Computed properties of Y2MnTiO6 (P4/mmm)

Y2MnTiO6 was built from Y2NiTiO6 (P4/mmm; itself made from LaTiO3 by substitution) by replacing Ni by Mn.

Method
VASP relaxed the cell in PBE, with PBE PAW potentials (O, Ti_sv, Mn_pv, Y_sv), a 520 eV cutoff, Gaussian smearing of 0.1 eV. A copy was also relaxed with the machine-learned potential MACE-MPA-0.

Computing times, on virtual CPUs of a shared server
Method | k-points | One run
PBE (VASP) | 8×8×4 | 2 min on 6 CPUs
MACE-MPA-0 | n/a | under 1 s on 1 CPU
One run is the wall time to compute the 10-atom cell from scratch, at fixed geometry with those k-points, plus any analysis of its bands, orbitals and charges, which differs between methods.

A machine-learned potential finds that this structure, once disturbed, distorts and gains at least 358 meV per atom. The density of states is a broadened average over interpolated bands, and can be 20% or more from the value at the Fermi level itself. PBE often misses the gap of magnetic compounds like this one. The formation energy's elemental references include antiferromagnetic fcc Mn. Bulk Y2MnTiO6 was computed with parallel spins. At its relaxed geometry under PBE, one antiparallel start ends about 400 meV per magnetic atom higher, and no other order was tried.

Properties
Property | PBE | MACE-MPA-0
Formation energy (eV/atom) | −2.710 | n/a
Spin moment per atom (μB) | 0.27 | n/a
Volume per atom (Å³) | 11.38 | 11.86
Density of states at E_F (states/eV per atom) | 0.33 | n/a

It has no band gap in PBE, and the states at the Fermi level are mainly Mn d, Y d and Ti d.

Stability
At 0 K, MACE-MPA-0 finds it unstable, with imaginary vibration at the zone centre (down to 154i cm⁻¹).

Structure
The crystal is tetragonal (P4/mmm). Its primitive cell in extended XYZ format, in Å:
10
Lattice="3.8702 0 0 0 3.8702 0 0 0 7.5979" pbc="T T T"
O 1.935 1.935 5.721
O 0 1.935 0
O 1.935 0 0
O 1.935 1.935 1.876
O 0 1.935 3.799
O 1.935 0 3.799
Ti 1.935 1.935 3.799
Mn 1.935 1.935 0
Y 0 0 5.839
Y 0 0 1.759